Relaxed structures: Ca2AlGeP

The amount of Hg in Ca2AlGeP was varied, by putting it in place of one Al atom in cells of 40 and 20 atoms. In each cell the atoms and the lattice relaxed.

Ca2AlGeP (P21/m), relaxed in vdW-DF3-opt1 (Quantum ESPRESSO):
{"group": "P2_1/m", "cell": {"a": 6.561, "b": 4.194, "c": 8.441, "beta": 94.5}, "sites": [["Al", "2e", 0.4781, 0.25, 0.3633], ["Ca", "2e", 0.1454, 0.75, 0.3534], ["Ca", "2e", 0.2387, 0.75, 0.9139], ["Ge", "2e", 0.2983, 0.25, 0.627], ["P", "2e", 0.2276, 0.25, 0.1381]]}

Ca2AlGeP (P21/m), relaxed in r2SCAN+SOC (our DFT code):
{"group": "P2_1/m", "cell": {"a": 6.619, "b": 4.223, "c": 8.526, "beta": 94.49}, "sites": [["Al", "2e", 0.4785, 0.25, 0.3641], ["Ca", "2e", 0.1447, 0.75, 0.3531], ["Ca", "2e", 0.2391, 0.75, 0.9152], ["Ge", "2e", 0.3012, 0.25, 0.6256], ["P", "2e", 0.231, 0.25, 0.1404]]}

Ca2AlGeP (P21/m), relaxed in HSE06 (our DFT code):
{"group": "P2_1/m", "cell": {"a": 6.645, "b": 4.228, "c": 8.524, "beta": 94.65}, "sites": [["Al", "2e", 0.4772, 0.25, 0.3626], ["Ca", "2e", 0.1445, 0.75, 0.353], ["Ca", "2e", 0.238, 0.75, 0.9155], ["Ge", "2e", 0.3031, 0.25, 0.6264], ["P", "2e", 0.2289, 0.25, 0.1403]]}

Hg substituting for Al in Ca2AlGeP (P21/m), 12.5% Hg, relaxed in r2SCAN (our DFT code):
40
Lattice="6.0236 0 8.5471 -6.7074 8.3995 -0.0145 -6.7074 -8.3995 -0.0145" pbc="T T T"
Ca -8.276 -3.162 0.725
Ca -8.408 1.047 0.702
Ca -1.568 1.062 0.74
Ca -8.408 5.253 0.702
P -5.21 -7.367 1.2
P -5.21 -3.133 1.2
P -5.278 1.056 1.181
P -5.278 5.243 1.181
Ca -5.915 -5.25 3.043
Ca 0.719 -1.065 3.003
Ca -5.989 -1.035 2.989
Ca -6.023 3.15 2.99
Al -3.749 -7.373 3.113
Ge -2.263 -5.25 3.134
Al -3.749 -3.127 3.113
Al -3.762 1.061 3.06
Al -3.762 5.238 3.06
Ge -8.967 -1.064 3.179
Ge -2.259 -1.036 3.194
Ge -2.242 3.15 3.179
Ge -5.22 -3.022 5.287
Ge 1.488 0.922 5.301
Ge -5.117 1.055 5.287
Ge -5.117 5.245 5.287
Al -3.629 -1.048 5.41
Al -3.64 3.15 5.365
Al -3.629 7.348 5.41
Ca -1.413 -3.209 5.527
Ca -1.447 1.034 5.508
Ca -8.12 1.109 5.513
Ca -1.447 5.265 5.508
Hg -3.742 -5.25 5.649
P -2.161 -1.066 7.321
P -2.193 3.15 7.302
P -2.161 7.366 7.321
P -1.825 -5.25 7.447
Ca 1.079 -5.25 7.836
Ca -5.726 -1.057 7.784
Ca 0.981 -1.043 7.799
Ca 0.812 3.15 7.813

Hg substituting for Al in Ca2AlGeP (P21/m), 12.5% Hg, relaxed in PBEsol (our DFT code):
40
Lattice="5.9839 0 8.4153 -6.6882 8.3327 0.0034 -6.6882 -8.3327 0.0034" pbc="T T T"
Ca -8.245 -3.142 0.737
Ca -8.371 1.033 0.723
Ca -1.557 1.058 0.733
Ca -8.371 5.217 0.723
P -5.237 -7.303 1.19
P -5.237 -3.113 1.19
P -5.313 1.047 1.168
P -5.313 5.203 1.168
Ca -5.915 -5.208 3.027
Ca 0.708 -1.051 2.97
Ca -5.98 -1.032 2.973
Al -3.771 1.049 3.018
Ca -6.011 3.125 2.975
Al -3.771 5.201 3.018
Al -3.756 -7.309 3.082
Ge -2.256 -5.208 3.081
Al -3.756 -3.107 3.082
Ge -8.941 -1.054 3.141
Ge -2.253 -1.029 3.137
Ge -2.239 3.125 3.115
Ge -5.229 -3.012 5.257
Ge 1.459 0.929 5.253
Ge -5.123 1.041 5.251
Al -3.64 3.125 5.3
Ge -5.123 5.209 5.251
Ca -1.411 -3.174 5.443
Al -3.627 -1.046 5.357
Ca -1.462 1.029 5.433
Ca -8.099 1.091 5.446
Ca -1.462 5.221 5.433
Al -3.627 7.296 5.357
Hg -3.714 -5.208 5.571
P -2.128 -1.059 7.238
P -2.188 3.125 7.224
P -2.128 7.309 7.238
P -1.803 -5.208 7.341
Ca 1.071 -5.208 7.726
Ca -5.751 -1.045 7.691
Ca 0.937 -1.038 7.688
Ca 0.785 3.125 7.69

Hg substituting for Al in Ca2AlGeP (P21/m), 12.5% Hg, relaxed in vdW-DF3-opt1 (Quantum ESPRESSO):
40
Lattice="5.9715 0 8.457 -6.6544 8.332 -0.0108 -6.6544 -8.332 -0.0108" pbc="T T T"
Ca -8.205 -3.141 0.732
Ca -8.342 1.031 0.715
Ca -1.551 1.058 0.742
Ca -8.342 5.218 0.715
P -5.263 1.048 1.149
P -5.263 5.201 1.149
P -5.183 -7.305 1.175
P -5.183 -3.11 1.175
Ca -5.865 -5.208 3.022
Ca 0.716 -1.055 2.972
Ca -5.938 -1.028 2.961
Al -3.734 1.051 3.017
Ca -5.974 3.125 2.964
Al -3.734 5.198 3.017
Al -3.72 -7.311 3.087
Ge -2.227 -5.208 3.096
Al -3.72 -3.104 3.087
Ge -8.874 -1.056 3.148
Ge -2.199 3.125 3.134
Ge -2.22 -1.027 3.159
Ge -5.213 -2.998 5.246
Ge -5.101 1.041 5.24
Ge -5.101 5.208 5.24
Ge 1.441 0.915 5.257
Al -3.622 3.125 5.302
Al -3.605 -1.045 5.367
Al -3.605 7.294 5.367
Ca -1.398 -3.18 5.465
Ca -1.453 1.029 5.455
Ca -8.053 1.097 5.454
Ca -1.453 5.22 5.455
Hg -3.705 -5.208 5.609
P -2.123 -1.061 7.268
P -2.19 3.125 7.252
P -2.123 7.31 7.268
P -1.768 -5.208 7.383
Ca 1.108 -5.208 7.749
Ca -5.696 -1.044 7.695
Ca 0.958 -1.039 7.706
Ca 0.777 3.125 7.714

Hg substituting for Al in Ca2AlGeP (P21/m), 12.5% Hg, relaxed in r2SCAN+SOC (our DFT code):
40
Lattice="6.0204 0 8.5444 -6.7029 8.4008 -0.0151 -6.7029 -8.4008 -0.0151" pbc="T T T"
Ca -8.275 -3.161 0.725
Ca -8.398 1.047 0.7
Ca -1.572 1.061 0.74
Ca -8.398 5.253 0.7
P -5.212 -7.367 1.199
P -5.212 -3.134 1.199
P -5.272 1.057 1.18
P -5.272 5.244 1.18
Ca -5.911 -5.251 3.045
Ca 0.719 -1.065 3.004
Ca -5.984 -1.035 2.989
Ca -6.016 3.15 2.989
Al -3.747 -7.375 3.108
Ge -2.262 -5.251 3.13
Al -3.747 -3.126 3.108
Al -3.759 1.061 3.062
Al -3.759 5.239 3.062
Ge -8.96 -1.064 3.176
Ge -2.258 -1.036 3.191
Ge -2.241 3.15 3.179
Ge -5.21 -3.027 5.286
Ge 1.493 0.926 5.301
Ge -5.115 1.055 5.288
Ge -5.115 5.245 5.288
Al -3.626 -1.047 5.409
Al -3.636 3.15 5.368
Al -3.626 7.347 5.409
Ca -1.416 -3.21 5.526
Ca -1.443 1.036 5.507
Ca -8.119 1.11 5.511
Ca -1.443 5.265 5.507
Hg -3.734 -5.251 5.627
P -2.157 -1.065 7.318
P -2.184 3.15 7.301
P -2.157 7.366 7.318
P -1.841 -5.251 7.44
Ca 1.068 -5.251 7.832
Ca -5.723 -1.056 7.781
Ca 0.98 -1.044 7.796
Ca 0.833 3.15 7.807

Hg substituting for Al in Ca2AlGeP (P21/m), 12.5% Hg, relaxed in HSE06 (our DFT code):
40
Lattice="6.0641 0 8.5207 -6.7702 8.3825 -0.002 -6.7702 -8.3825 -0.002" pbc="T T T"
Ca -8.34 -3.159 0.733
Ca -8.48 1.045 0.713
Ca -1.569 1.063 0.735
Ca -8.48 5.242 0.713
P -5.278 -7.349 1.215
P -5.278 -3.129 1.215
P -5.356 1.054 1.192
P -5.356 5.233 1.192
Ca -5.992 -5.239 3.049
Ca 0.709 -1.06 2.998
Ca -6.061 -1.035 2.996
Al -3.817 1.056 3.045
Ca -6.093 3.143 3
Al -3.817 5.231 3.045
Al -3.803 -7.354 3.112
Ge -2.296 -5.239 3.128
Al -3.803 -3.124 3.112
Ge -9.068 -1.059 3.184
Ge -2.298 -1.037 3.186
Ge -2.284 3.143 3.166
Ge -5.271 -3.02 5.299
Ge 1.499 0.924 5.301
Ge -5.159 1.048 5.293
Ge -5.159 5.239 5.293
Al -3.658 -1.055 5.424
Al -3.669 3.143 5.371
Al -3.658 7.341 5.424
Ca -1.414 -3.199 5.516
Ca -1.464 1.029 5.496
Ca -8.184 1.103 5.514
Ca -1.464 5.258 5.496
Hg -3.766 -5.239 5.652
P -2.169 -1.065 7.31
P -2.209 3.143 7.287
P -2.169 7.351 7.31
P -1.841 -5.239 7.423
Ca 1.063 -5.239 7.824
Ca -5.815 -1.054 7.786
Ca 0.955 -1.042 7.788
Ca 0.789 3.143 7.8

Hg substituting for Al in Ca2AlGeP (P21/m), 25% Hg, relaxed in r2SCAN (our DFT code):
20
Lattice="-6.7577 4.2012 -0.0212 6.7577 4.2012 0.0212 0.6809 -4.2012 -8.5483" pbc="T T T"
Ca -0.948 1.05 -7.818
Ca 5.81 1.051 -7.796
P -4.592 1.038 -7.36
P 2.165 1.063 -7.339
Ca 1.359 3.151 -5.566
Ca 1.489 -1.05 -5.495
Al -3.099 1.006 -5.471
Al 3.658 1.095 -5.45
Ge -1.626 3.151 -5.439
Ge -1.54 -1.05 -5.346
Ge 2.202 1.184 -3.257
Ge 2.202 5.118 -3.257
Al 3.817 3.151 -3.122
Ca -0.775 1.125 -3.031
Ca -0.775 5.177 -3.031
Hg -3.107 3.151 -2.926
P 5.293 3.151 -1.223
P -1.217 3.151 -1.1
Ca -5.235 3.151 -0.743
Ca 1.729 3.151 -0.714

Hg substituting for Al in Ca2AlGeP (P21/m), 25% Hg, relaxed in PBEsol (our DFT code):
20
Lattice="-6.7477 4.1636 -0.0016 6.7477 4.1636 0.0016 0.7044 -4.1636 -8.4228" pbc="T T T"
Ca -0.907 1.037 -7.693
Ca 5.84 1.045 -7.691
P -4.614 1.03 -7.244
P 2.133 1.052 -7.242
Ca 1.371 3.123 -5.472
Ca 1.493 -1.041 -5.405
Al -3.093 0.999 -5.384
Al 3.655 1.083 -5.383
Ge -1.602 3.123 -5.372
Ge -1.517 -1.041 -5.283
Ge 2.198 1.163 -3.186
Ge 2.198 5.082 -3.186
Al 3.821 3.123 -3.078
Ca -0.757 1.103 -2.993
Ca -0.757 5.143 -2.993
Hg -3.061 3.123 -2.897
P 5.322 3.123 -1.206
P -1.189 3.123 -1.086
Ca -5.215 3.123 -0.731
Ca 1.725 3.123 -0.706

Hg substituting for Al in Ca2AlGeP (P21/m), 25% Hg, relaxed in vdW-DF3-opt1 (Quantum ESPRESSO):
20
Lattice="-6.7085 4.1662 -0.0179 6.7085 4.1662 0.0179 0.6799 -4.1662 -8.4576" pbc="T T T"
Ca -0.932 1.035 -7.72
Ca 5.776 1.048 -7.702
P -4.579 1.03 -7.297
P 2.129 1.053 -7.279
Ca 1.351 3.125 -5.505
Ca 1.485 -1.042 -5.43
Al -3.076 0.998 -5.415
Al 3.633 1.086 -5.397
Ge -1.594 3.125 -5.394
Ge -1.502 -1.042 -5.3
Ge 2.159 1.175 -3.214
Ge 2.159 5.074 -3.214
Al 3.785 3.125 -3.096
Ca -0.771 1.11 -3.001
Ca -0.771 5.14 -3.001
Hg -3.073 3.125 -2.885
P 5.252 3.125 -1.19
P -1.169 3.125 -1.075
Ca -5.212 3.125 -0.75
Ca 1.75 3.125 -0.71

Hg substituting for Al in Ca2AlGeP (P21/m), 25% Hg, relaxed in r2SCAN+SOC (our DFT code):
20
Lattice="-6.7485 4.2017 -0.0217 6.7485 4.2017 0.0217 0.6794 -4.2017 -8.5451" pbc="T T T"
Ca 5.801 1.05 -7.792
Ca -0.948 1.051 -7.814
P -4.587 1.038 -7.358
P 2.161 1.063 -7.336
Ca 1.36 3.151 -5.562
Ca 1.485 -1.05 -5.49
Al -3.096 1.006 -5.469
Al 3.652 1.095 -5.447
Ge -1.623 3.151 -5.435
Ge -1.539 -1.05 -5.343
Ge 2.2 1.18 -3.252
Ge 2.2 5.123 -3.252
Al 3.81 3.151 -3.117
Ca -0.776 1.124 -3.027
Ca -0.776 5.178 -3.027
Hg -3.098 3.151 -2.945
P 5.288 3.151 -1.219
P -1.234 3.151 -1.101
Ca -5.208 3.151 -0.748
Ca 1.72 3.151 -0.714

Hg substituting for Al in Ca2AlGeP (P21/m), 25% Hg, relaxed in HSE06 (our DFT code):
20
Lattice="-6.7924 4.2122 -0.0156 6.7924 4.2122 0.0156 0.6915 -4.2122 -8.5378" pbc="T T T"
Ca -0.925 1.048 -7.816
Ca 5.867 1.058 -7.801
P -4.642 1.041 -7.342
P 2.15 1.066 -7.326
Ca 1.362 3.159 -5.552
Ca 1.493 -1.053 -5.484
Al -3.12 1.009 -5.482
Al 3.672 1.098 -5.466
Ge -1.654 3.159 -5.435
Ge -1.565 -1.053 -5.347
Ge 2.238 1.187 -3.249
Ge 2.238 5.131 -3.249
Al 3.851 3.159 -3.105
Ca -0.766 1.126 -3.031
Ca -0.766 5.192 -3.031
Hg -3.106 3.159 -2.902
P 5.342 3.159 -1.227
P -1.206 3.159 -1.106
Ca -5.279 3.159 -0.724
Ca 1.73 3.159 -0.701
